Relaxed structures: BaMg5Ga2

One point defect at a time was put into BaMg5Ga2: Mg vacancy (9-fold site); Ba vacancy. The perfect cell has 32 atoms. Its lattice was held, and the atoms relaxed.

A neutral Mg vacancy (9-fold site) in BaMg5Ga2 (Immm), 32-atom cell, relaxed in r2SCAN:
31
Lattice="-9.0315 0 0 -4.5157 8.1688 0 -4.5157 0 -10.8625" pbc="T T T"
Ba -13.547 0.026 -10.846
Ba -13.547 8.127 -10.816
Mg -15.823 5.572 -9.159
Mg -11.272 5.572 -9.159
Mg -11.338 2.579 -9.076
Mg -6.725 2.579 -9.076
Ga -13.547 4.119 -8.184
Ga -15.767 8.143 -8.151
Ga -11.327 8.143 -8.151
Ga -9.031 4.113 -8.143
Mg -9.031 1.492 -7.16
Mg -13.547 6.659 -7.162
Mg -9.031 6.844 -7.185
Ba -11.292 4.083 -5.471
Ba -6.771 4.083 -5.471
Mg -15.8 8.163 -5.444
Mg -11.294 8.163 -5.444
Mg -9.031 1.492 -3.732
Mg -13.547 6.671 -3.729
Mg -9.031 6.674 -3.73
Mg -4.516 1.449 -3.512
Ga -9.031 4.085 -2.758
Ga -4.516 4.072 -2.757
Ga -11.301 8.165 -2.711
Ga -6.762 8.165 -2.711
Mg -6.801 2.596 -1.712
Mg -2.231 2.596 -1.712
Mg -11.296 5.57 -1.742
Mg -6.767 5.57 -1.742
Mg -4.516 4.039 -0.006
Mg -9.031 4.103 -0.02

A neutral Mg vacancy (9-fold site) in BaMg5Ga2 (Immm), 32-atom cell, relaxed in PBEsol:
31
Lattice="-8.9549 0 0 -4.4774 8.1509 0 -4.4774 0 -10.7445" pbc="T T T"
Ba -13.432 0.019 -10.739
Ba -13.432 8.116 -10.711
Mg -15.681 5.556 -9.075
Mg -11.184 5.556 -9.075
Mg -11.239 2.558 -8.991
Mg -6.671 2.558 -8.991
Ga -15.631 8.118 -8.098
Ga -11.233 8.118 -8.098
Ga -13.432 4.064 -8.034
Ga -8.955 4.101 -8.024
Mg -8.955 1.496 -7.061
Mg -13.432 6.631 -7.06
Mg -8.955 6.799 -7.103
Mg -6.688 0.028 -5.396
Mg -2.267 0.028 -5.396
Ba -11.191 4.088 -5.4
Ba -6.719 4.088 -5.4
Mg -8.955 1.501 -3.712
Mg -13.432 6.658 -3.719
Mg -8.955 6.655 -3.705
Mg -4.477 1.468 -3.523
Ga -8.955 4.079 -2.739
Ga -4.477 4.074 -2.742
Ga -11.204 8.149 -2.664
Ga -6.706 8.149 -2.664
Mg -6.741 2.582 -1.671
Mg -2.214 2.582 -1.671
Mg -11.2 5.568 -1.698
Mg -6.71 5.568 -1.698
Mg -4.477 4.024 0.001
Mg -8.955 4.089 -0.004

A neutral Ba vacancy in BaMg5Ga2 (Immm), 32-atom cell, relaxed in r2SCAN:
{"group": "Fmmm", "cell": {"a": 9.031, "b": 16.338, "c": 21.725}, "sites": [["Ba", "4b", 0, 0, 0.5], ["Ba", "8f", 0.25, 0.25, 0.25], ["Ga", "16m", 0, 0.249, 0.3747], ["Ga", "16n", 0.2488, 0, 0.3751], ["Mg", "8d", 0.25, 0, 0.25], ["Mg", "8h", 0, 0.2454, 0.5], ["Mg", "16m", 0, 0.0908, 0.1681], ["Mg", "16m", 0, 0.0913, 0.3303], ["Mg", "32p", 0.2456, 0.1581, 0.0787]]}

A neutral Ba vacancy in BaMg5Ga2 (Immm), 32-atom cell, relaxed in PBEsol:
{"group": "Fmmm", "cell": {"a": 8.955, "b": 16.302, "c": 21.489}, "sites": [["Ba", "4b", 0, 0, 0.5], ["Ba", "8f", 0.25, 0.25, 0.25], ["Ga", "16m", 0, 0.249, 0.3735], ["Ga", "16n", 0.2495, 0, 0.3764], ["Mg", "8d", 0.25, 0, 0.25], ["Mg", "8h", 0, 0.2439, 0.5], ["Mg", "16m", 0, 0.0915, 0.1701], ["Mg", "16m", 0, 0.0918, 0.3295], ["Mg", "32p", 0.2449, 0.1576, 0.0778]]}
